Relaxed structures: La6CoTe2

In La6CoTe2, one La atom in 18 (13-fold site) was replaced by Sr, Y or Ba. All runs used one cell of 27 atoms, in which the atoms and the lattice relaxed.

La6CoTe2 (P31m), relaxed in r2SCAN:
{"group": "P31m", "cell": {"a": 8.827, "c": 4.042}, "sites": [["Co", "1a", 0, 0, 0.0013], ["La", "3c", 0, 0.232, 0.4997], ["La", "3c", 0, 0.5848, 0.0001], ["Te", "2b", "1/3", "2/3", 0.4996]]}

Sr substituting for La (13-fold site) in La6CoTe2 (P31m), 1 in 18, relaxed in r2SCAN (doubtful: the cells may differ in a second way, such as a distortion that only some of them made, so their differences needn't come from the stated change):
27
Lattice="8.8312 -0.0074 4.1134 -4.3972 7.6161 4.0589 -4.4092 -7.6517 4.1134" pbc="T T T"
La -1.031 -1.812 2.041
La 2.085 -0.013 2.041
La -0.992 1.717 2.255
La 1.839 -3.185 4.028
Co -4.326 7.492 4.048
La -2.596 -4.466 4.096
La -3.683 -0.03 4.081
Co -0.025 0.043 4.099
La 5.165 0.015 4.096
La 1.867 3.174 4.081
La -2.559 4.432 4.189
La -1.054 1.826 6.049
Te 0.004 -5.093 6.125
Te 4.409 -2.55 6.125
La -1.027 -1.731 6.057
La 2.013 0.024 6.057
Te -4.436 2.486 6.144
Te 0.065 5.085 6.144
Te -4.387 -2.567 6.171
Te 4.417 2.515 6.171
La -6.781 -0.029 6.326
La 3.415 5.858 6.326
Sr 1.855 -3.213 8.197
La -3.59 -0.048 8.208
Co -0.05 0.086 8.206
La 1.836 3.085 8.208
La -0.944 1.634 9.834

Sr substituting for La (13-fold site) in La6CoTe2 (P31m), 1 in 18, relaxed in PBEsol:
27
Lattice="8.6866 -0.0067 3.9658 -4.3445 7.5248 3.9557 -4.3375 -7.5262 3.9658" pbc="T T T"
La -1.025 -1.783 1.974
La 2.057 -0.003 1.974
La -1 1.731 2.086
La 1.809 -3.133 3.9
La -2.534 -4.387 3.966
La -3.624 -0.007 3.958
Co 0.002 -0.004 3.975
La 5.066 0 3.966
La 1.818 3.135 3.958
La -2.526 4.375 4.029
Te 0.007 -5.021 5.926
Te 4.345 -2.516 5.926
La -1.033 -1.754 5.905
La 2.036 0.018 5.905
La -1.03 1.784 5.927
Te -4.361 2.489 5.946
Te 0.024 5.021 5.946
Te -4.331 -2.514 5.959
Te 4.343 2.494 5.959
Co 4.344 -7.524 7.923
Sr 1.806 -3.129 7.927
La -3.601 -0.012 7.926
Co -0.027 0.046 7.916
La 1.811 3.113 7.926
La -0.988 1.711 9.758
La -1.022 -1.767 9.98
La 2.041 0.002 9.98

Sr substituting for La (13-fold site) in La6CoTe2 (P31m), 1 in 18, relaxed in HSE06 (doubtful: the cells may differ in a second way, such as a distortion that only some of them made, so their differences needn't come from the stated change):
27
Lattice="8.8685 0.027 4.0708 -4.4192 7.6543 4.0881 -4.4576 -7.6668 4.0708" pbc="T T T"
La -1.059 -1.765 2.087
La 2.058 0.035 2.087
La -1.021 1.768 2.409
La 1.863 -3.227 4.017
Co -0.126 0.219 4.042
Co -4.11 7.119 4.002
La -2.593 -4.453 4.083
La -3.697 -0.021 4.059
La 5.153 0.019 4.083
La 1.867 3.191 4.059
La -2.665 4.616 4.152
Te -0.026 -5.106 6.082
Te -4.401 -2.534 6.146
Te 4.435 -2.53 6.082
La -1.055 -1.734 6.06
La 2.029 0.047 6.06
Te -4.469 2.546 6.121
Te 4.395 2.545 6.146
Te 0.03 5.143 6.121
La -1.093 1.892 6.169
Sr 1.881 -3.257 8.125
La -3.692 0.01 8.175
Co -0.082 0.142 8.166
La 1.838 3.202 8.175
La -0.977 1.693 9.957
La -1.066 -1.764 10.147
La 2.061 0.041 10.147

Sr substituting for La (13-fold site) in La6CoTe2 (P31m), 1 in 18, relaxed in HISS (doubtful: the cells may differ in a second way, such as a distortion that only some of them made, so their differences needn't come from the stated change):
27
Lattice="8.8951 0.0309 4.1017 -4.4328 7.6778 4.1266 -4.4743 -7.6879 4.1017" pbc="T T T"
La -1.066 -1.772 2.101
La 2.067 0.037 2.101
La -1.007 1.745 2.468
La 1.861 -3.224 4.045
Co -0.166 0.288 4.014
Co -4.08 7.067 4.02
La -2.603 -4.466 4.112
La -3.708 -0.027 4.087
La 5.169 0.021 4.112
La 1.878 3.197 4.087
La -2.675 4.632 4.183
Te -0.033 -5.115 6.123
Te 4.446 -2.529 6.123
La -1.042 -1.702 6.116
La 1.995 0.052 6.116
Te -4.395 -2.533 6.201
La -1.122 1.944 6.237
Te 4.391 2.54 6.201
Te -4.492 2.55 6.176
Te 0.037 5.165 6.176
Sr 1.905 -3.299 8.182
La -3.705 0.013 8.252
Co -0.133 0.23 8.293
La 1.842 3.215 8.252
La -0.958 1.659 10.013
La -1.056 -1.778 10.231
La 2.068 0.026 10.231

Y substituting for La (13-fold site) in La6CoTe2 (P31m), 1 in 18, relaxed in r2SCAN (doubtful: the cells may differ in a second way, such as a distortion that only some of them made, so their differences needn't come from the stated change):
27
Lattice="8.8044 -0.0121 4.0483 -4.4112 7.6403 4.045 -4.3917 -7.6308 4.0483" pbc="T T T"
La -1.04 1.8 2.028
La -1.037 -1.785 2.067
La 2.064 0.006 2.067
La 1.854 -3.211 3.998
La -3.693 0.025 4.04
Co -0.001 0.002 4.037
La 1.825 3.211 4.04
La -2.571 -4.482 4.05
La 5.167 -0.014 4.05
La -2.55 4.416 4.092
Te -4.455 -2.534 6.027
La -1.045 -1.775 5.997
La 2.06 0.017 5.997
La -1.016 1.759 5.972
Te 4.422 2.592 6.027
Te 0.051 -5.049 6.113
Te 4.347 -2.569 6.113
Te -4.405 2.543 6.074
Te 0 5.087 6.074
Co 4.285 -7.422 8.092
Y 1.736 -3.007 8.105
Co 0.29 -0.502 8.089
La -3.711 0.003 8.098
La 1.853 3.216 8.098
La -1.034 -1.76 10.171
La 2.041 0.015 10.171
La -1.005 1.741 10.179

Y substituting for La (13-fold site) in La6CoTe2 (P31m), 1 in 18, relaxed in PBEsol:
27
Lattice="8.6449 -0.022 3.9258 -4.3413 7.5193 3.9253 -4.3034 -7.4977 3.9258" pbc="T T T"
Co -0.005 0.009 0.004
La -1.021 -1.768 1.973
La 2.042 0 1.973
La -1.016 1.76 1.952
La -2.506 -4.385 3.939
La 1.8 -3.118 3.933
La -3.605 0.018 3.916
Co -0.006 0.01 3.922
La 5.051 -0.022 3.939
La 1.787 3.131 3.916
La -2.541 4.401 3.919
Te -4.357 -2.501 5.849
Te 4.345 2.523 5.849
Te 0.055 -4.982 5.925
Te 4.287 -2.539 5.925
La -1.02 -1.771 5.888
La 2.044 -0.002 5.888
La -1.015 1.758 5.897
Te -4.323 2.519 5.887
Te -0.02 5.003 5.887
Y 1.79 -3.1 7.849
Co 0.032 -0.056 7.849
La -3.617 0.009 7.849
La 1.801 3.137 7.849
La -1.015 -1.775 9.808
La 2.044 -0.008 9.808
La -1.008 1.745 9.817

Y substituting for La (13-fold site) in La6CoTe2 (P31m), 1 in 18, relaxed in HSE06 (doubtful: the cells may differ in a second way, such as a distortion that only some of them made, so their differences needn't come from the stated change):
27
Lattice="8.8149 0.0187 4.0147 -4.4157 7.6482 4.0679 -4.4236 -7.6246 4.0147" pbc="T T T"
La -1.031 -1.778 2.046
La 2.055 0.004 2.046
La -1.056 1.829 2.137
La 1.846 -3.197 3.944
La -2.6 -4.478 4.018
Co 0.048 -0.083 3.983
La -3.732 0.036 4.042
La 5.178 0.013 4.018
La 1.835 3.249 4.042
La -2.541 4.402 4.103
Te -4.476 -2.524 6.004
La -1.064 -1.749 5.962
La 2.047 0.047 5.962
Te 4.424 2.615 6.004
Te 0.005 -5.032 6.061
Te 4.356 -2.521 6.061
La -1.047 1.813 6.055
Te -4.422 2.555 6.073
Te -0.001 5.107 6.073
La 3.379 -5.852 6.218
Co 4.217 -7.303 7.919
Co 0.317 -0.55 8.008
Y 1.71 -2.961 8.066
La -3.755 0.021 8.07
La 1.859 3.263 8.07
La -1.069 -1.717 10.098
La 2.021 0.067 10.098

Y substituting for La (13-fold site) in La6CoTe2 (P31m), 1 in 18, relaxed in HISS (doubtful: the cells may differ in a second way, such as a distortion that only some of them made, so their differences needn't come from the stated change):
27
Lattice="8.8372 0.0598 4.0493 -4.4274 7.6684 4.1813 -4.4704 -7.6233 4.0493" pbc="T T T"
La -1.028 -1.733 1.932
La 2.015 0.024 1.932
La -1.036 1.794 2.423
Co 0.3 -0.519 3.939
La 1.761 -3.051 4.011
La -2.669 -4.474 4.05
La -3.75 0.069 4.143
La 5.209 0.074 4.05
La 1.816 3.282 4.143
La -2.493 4.318 4.106
Te -0.06 -4.995 6.123
Te -4.516 -2.52 6.075
Te 4.356 -2.446 6.123
La -1.1 -1.676 6.099
La 2.001 0.114 6.099
Te 4.44 2.651 6.075
La 3.352 -5.806 6.229
Te -4.471 2.593 6.195
Te -0.01 5.168 6.195
La -1.077 1.866 6.415
Co 4.05 -7.015 7.908
Co 0.321 -0.556 8.089
Y 1.689 -2.926 8.217
La -3.841 0.042 8.165
La 1.884 3.347 8.165
La -1.084 -1.658 10.256
La 1.977 0.11 10.256

Ba substituting for La (13-fold site) in La6CoTe2 (P31m), 1 in 18, relaxed in r2SCAN (doubtful: the cells may differ in a second way, such as a distortion that only some of them made, so their differences needn't come from the stated change):
27
Lattice="8.8567 0.0147 4.1541 -4.3755 7.5786 4.0663 -4.4411 -7.6628 4.1541" pbc="T T T"
Co 0.011 -0.019 0.044
La -1.033 -1.822 2.077
La 2.095 -0.016 2.077
La -0.999 1.73 2.172
La -2.609 -4.464 4.104
La 1.837 -3.183 4.064
La -3.687 -0.066 4.116
Co 0.013 -0.022 4.143
La 5.17 0.027 4.104
La 1.901 3.16 4.116
La -2.521 4.367 4.208
La -1.035 1.793 6.009
Te -0.041 -5.116 6.144
Te 4.451 -2.522 6.144
La -1.011 -1.74 6.057
La 2.012 0.006 6.057
Te -4.362 -2.59 6.244
Te -4.42 2.432 6.179
Te 4.424 2.483 6.244
Te 0.104 5.044 6.179
La -6.807 -0.062 6.462
La 3.458 5.864 6.462
Ba 1.823 -3.158 8.281
La -3.555 -0.095 8.268
Co -0.064 0.111 8.304
La 1.859 3.031 8.268
La -0.928 1.608 9.844

Ba substituting for La (13-fold site) in La6CoTe2 (P31m), 1 in 18, relaxed in PBEsol:
27
Lattice="8.7159 0.0179 3.9755 -4.3387 7.5148 3.9673 -4.3735 -7.5393 3.9755" pbc="T T T"
La -1.024 -1.779 1.977
La 2.052 -0.002 1.977
La -1.008 1.746 2.072
La 1.812 -3.139 3.909
La -2.557 -4.39 3.963
La -3.624 -0.024 3.976
Co 0.01 -0.017 3.99
La 5.08 0.02 3.963
La 1.833 3.127 3.976
La -2.515 4.355 4.036
Te -0.045 -5.043 5.914
Te 4.39 -2.483 5.914
La -1.028 -1.756 5.921
La 2.035 0.012 5.921
La -1.03 1.784 5.942
Te -4.315 -2.517 6.001
Te -4.367 2.473 5.96
Te 4.338 2.479 6.001
Te 0.042 5.018 5.96
Co 4.332 -7.504 7.938
Co -0.049 0.084 7.95
Ba 1.794 -3.107 7.953
La -3.593 -0.023 7.952
La 1.816 3.1 7.952
La -1.002 1.736 9.815
La -1.028 -1.763 9.999
La 2.04 0.009 9.999

Ba substituting for La (13-fold site) in La6CoTe2 (P31m), 1 in 18, relaxed in HSE06 (doubtful: the cells may differ in a second way, such as a distortion that only some of them made, so their differences needn't come from the stated change):
27
Lattice="8.8981 0.0435 4.1019 -4.3912 7.6058 4.0576 -4.4868 -7.6843 4.1019" pbc="T T T"
La -1.053 -1.796 2.011
La 2.081 0.014 2.011
La -1.029 1.783 2.244
La 1.853 -3.209 4.045
La -2.621 -4.457 4.089
La -3.714 -0.06 4.09
La 5.17 0.041 4.089
Co -0.06 0.104 4.118
La 1.909 3.186 4.09
Co -4.207 7.287 4.089
La -2.578 4.465 4.198
La -1.032 -1.735 5.978
La 2.019 0.026 5.978
La -1.065 1.844 5.99
Te -0.07 -5.125 6.085
Te 4.473 -2.502 6.085
Te -4.447 2.476 6.141
Te 0.08 5.089 6.141
Te -4.39 -2.575 6.202
Te 4.425 2.515 6.202
La -6.814 -0.054 6.265
La 3.454 5.875 6.265
Ba 1.857 -3.217 8.178
La -3.612 -0.065 8.205
La 1.862 3.096 8.205
Co -0.094 0.163 8.305
La -0.948 1.642 9.824

Ba substituting for La (13-fold site) in La6CoTe2 (P31m), 1 in 18, relaxed in HISS (doubtful: the cells may differ in a second way, such as a distortion that only some of them made, so their differences needn't come from the stated change):
27
Lattice="8.9555 0.0548 4.1575 -4.3876 7.5995 4.0645 -4.5252 -7.7282 4.1575" pbc="T T T"
La -1.075 -1.777 2.179
La 2.076 0.043 2.179
La -1.045 1.81 2.171
La -2.617 -4.477 4.129
La 1.87 -3.239 4.135
La -3.737 -0.093 4.114
La 5.186 0.027 4.129
Co -0.083 0.144 4.129
La 1.949 3.19 4.114
Co -4.048 7.011 4.107
La -2.627 4.549 4.182
La -1.068 1.849 5.924
La -1.028 -1.751 6.087
La 2.03 0.014 6.087
Te -0.071 -5.162 6.159
Te 4.506 -2.519 6.159
Te -4.446 2.444 6.178
Te 0.106 5.073 6.178
Te -4.402 -2.6 6.259
Te 4.452 2.513 6.259
Ba 1.892 -3.278 8.262
La -3.611 -0.096 8.275
La 1.888 3.08 8.275
Co -0.099 0.171 8.431
La -0.921 1.596 9.883
La -1.028 -1.825 10.412
La 2.094 -0.022 10.412
